Relaxed structures: AgAuSn

One point defect at a time was put into AgAuSn: Sn-on-Ag antisite; Sn vacancy; Au vacancy. The perfect cell has 24 atoms. Its lattice was held, and the atoms relaxed.

AgAuSn (F-43m), relaxed in MS-B86bl (VASP):
{"group": "F-43m", "cell": {"a": 6.42}, "sites": [["Ag", "4a", 0, 0, 0], ["Au", "4d", 0.25, 0.25, 0.75], ["Sn", "4b", 0, 0, 0.5]]}

A neutral Sn-on-Ag antisite in AgAuSn (F-43m), 24-atom cell, relaxed in r2SCAN (our DFT code):
{"group": "F-43m", "cell": {"a": 12.895}, "sites": [["Ag", "4b", 0, 0, 0.5], ["Ag", "24g", 0.0023, 0.25, 0.25], ["Au", "16e", 0.1238, 0.1238, 0.1238], ["Au", "16e", 0.1268, 0.1268, 0.6268], ["Sn", "4a", 0, 0, 0], ["Sn", "4c", 0.25, 0.25, 0.25], ["Sn", "4d", 0.25, 0.25, 0.75], ["Sn", "24f", 0, 0, 0.2567]]}

A neutral Sn-on-Ag antisite in AgAuSn (F-43m), 24-atom cell, relaxed in PBEsol (our DFT code):
{"group": "F-43m", "cell": {"a": 12.785}, "sites": [["Ag", "4b", 0, 0, 0.5], ["Ag", "24g", 0.0021, 0.25, 0.25], ["Au", "16e", 0.124, 0.124, 0.124], ["Au", "16e", 0.1269, 0.1269, 0.6269], ["Sn", "4a", 0, 0, 0], ["Sn", "4c", 0.25, 0.25, 0.25], ["Sn", "4d", 0.25, 0.25, 0.75], ["Sn", "24f", 0, 0, 0.257]]}

A neutral Sn-on-Ag antisite in AgAuSn (F-43m), 24-atom cell, relaxed in MS-B86bl (VASP):
{"group": "F-43m", "cell": {"a": 12.84}, "sites": [["Ag", "4b", 0, 0, 0.5], ["Ag", "24g", 0.0023, 0.25, 0.25], ["Au", "16e", 0.1235, 0.1235, 0.1235], ["Au", "16e", 0.1269, 0.1269, 0.6269], ["Sn", "4a", 0, 0, 0], ["Sn", "4c", 0.25, 0.25, 0.25], ["Sn", "4d", 0.25, 0.25, 0.75], ["Sn", "24f", 0, 0, 0.2572]]}

A neutral Sn vacancy in AgAuSn (F-43m), 24-atom cell, relaxed in r2SCAN (our DFT code):
{"group": "F-43m", "cell": {"a": 12.895}, "sites": [["Ag", "4a", 0, 0, 0], ["Ag", "4b", 0, 0, 0.5], ["Ag", "24g", 0.0057, 0.25, 0.75], ["Au", "16e", 0.1228, 0.1228, 0.6228], ["Au", "16e", 0.1266, 0.1266, 0.1266], ["Sn", "4c", 0.25, 0.25, 0.25], ["Sn", "24f", 0, 0, 0.246]]}

A neutral Sn vacancy in AgAuSn (F-43m), 24-atom cell, relaxed in PBEsol (our DFT code):
{"group": "F-43m", "cell": {"a": 12.785}, "sites": [["Ag", "4a", 0, 0, 0], ["Ag", "4b", 0, 0, 0.5], ["Ag", "24g", 0.0044, 0.25, 0.75], ["Au", "16e", 0.1238, 0.1238, 0.6238], ["Au", "16e", 0.1262, 0.1262, 0.1262], ["Sn", "4c", 0.25, 0.25, 0.25], ["Sn", "24f", 0, 0, 0.2472]]}

A neutral Sn vacancy in AgAuSn (F-43m), 24-atom cell, relaxed in MS-B86bl (VASP):
{"group": "F-43m", "cell": {"a": 12.84}, "sites": [["Ag", "4a", 0, 0, 0], ["Ag", "4b", 0, 0, 0.5], ["Ag", "24g", 0.0047, 0.25, 0.75], ["Au", "16e", 0.123, 0.123, 0.623], ["Au", "16e", 0.1263, 0.1263, 0.1263], ["Sn", "4c", 0.25, 0.25, 0.25], ["Sn", "24f", 0, 0, 0.2467]]}

A neutral Au vacancy in AgAuSn (F-43m), 24-atom cell, relaxed in r2SCAN (our DFT code):
{"group": "F-43m", "cell": {"a": 12.895}, "sites": [["Ag", "16e", 0.1222, 0.1222, 0.1222], ["Ag", "16e", 0.1417, 0.1417, 0.6417], ["Au", "4c", 0.25, 0.25, 0.25], ["Au", "24f", 0, 0, 0.2554], ["Sn", "16e", 0.1261, 0.1261, 0.3739], ["Sn", "16e", 0.1267, 0.1267, 0.8733]]}

A neutral Au vacancy in AgAuSn (F-43m), 24-atom cell, relaxed in PBEsol (our DFT code):
{"group": "F-43m", "cell": {"a": 12.785}, "sites": [["Ag", "16e", 0.1225, 0.1225, 0.1225], ["Ag", "16e", 0.1401, 0.1401, 0.6401], ["Au", "4c", 0.25, 0.25, 0.25], ["Au", "24f", 0, 0, 0.2547], ["Sn", "16e", 0.1262, 0.1262, 0.3738], ["Sn", "16e", 0.1284, 0.1284, 0.8716]]}

A neutral Au vacancy in AgAuSn (F-43m), 24-atom cell, relaxed in MS-B86bl (VASP):
{"group": "F-43m", "cell": {"a": 12.84}, "sites": [["Ag", "16e", 0.1225, 0.1225, 0.1225], ["Ag", "16e", 0.1424, 0.1424, 0.6424], ["Au", "4c", 0.25, 0.25, 0.25], ["Au", "24f", 0, 0, 0.2558], ["Sn", "16e", 0.1253, 0.1253, 0.8747], ["Sn", "16e", 0.1259, 0.1259, 0.3741]]}
